Computed properties of InGa2Al2Sb5 (Imm2)

The starting structure is that of AlSb (F-43m), with 2/5 of the Al replaced by Ga and 1/5 of the Al replaced by In in one ordered arrangement.

Structure relaxed by PBEsol in the program VASP. Also run on that structure: SCAN (VASP). Relaxed separately: the machine-learned potential MACE-MPA-0.

Computing times, on virtual CPUs of a shared server
Method | k-points | One run
PBEsol (VASP) | 6×6×6 | 4.8 min on 2 CPUs
SCAN (VASP) | 6×6×6 | 14 min on 4 CPUs
MACE-MPA-0 | n/a | under 1 s on 1 CPU
One run is the wall time to compute the 10-atom cell from scratch, at fixed geometry with those k-points, plus any analysis of its bands, orbitals and charges, which differs between methods.

The crystal is orthorhombic (Imm2). Its primitive cell in JSON:
{"lattice_angstrom": [[0.0, 0.0, 4.3974], [0.0, -4.4014, 0.0], [15.5178, 2.2007, 2.1987]], "species": ["Al", "Al", "Ga", "Ga", "In", "Sb", "Sb", "Sb", "Sb", "Sb"], "fractional": [[0.9988, 0.0012, 0.0024], [0.8036, 0.1964, 0.3927], [0.5965, 0.4035, 0.8071], [0.4013, 0.5987, 0.1975], [0.1997, 0.8003, 0.6006], [0.5479, 0.9521, 0.9041], [0.1446, 0.3554, 0.7109], [0.755, 0.745, 0.49], [0.3528, 0.1472, 0.2944], [0.9498, 0.5502, 0.1004]]}

Property | Method and value
Band gap (eV) | PBEsol gives 0.29, SCAN gives 0.42
Formation energy (eV/atom) | PBEsol gives −0.095, MACE-MPA-0 gives −0.152
Volume per atom (Å³) | PBEsol gives 30.03, MACE-MPA-0 gives 30.99
Bulk modulus (GPa) | PBEsol gives 51, MACE-MPA-0 gives 49
Harmonic-mean electron mass (m_e) | SCAN gives 0.036
Harmonic-mean hole mass (m_e) | SCAN gives 0.08

The PBEsol gap is so narrow that the bands may be crossed or inverted.

At 0 K, PBEsol finds no imaginary vibration at the zone centre.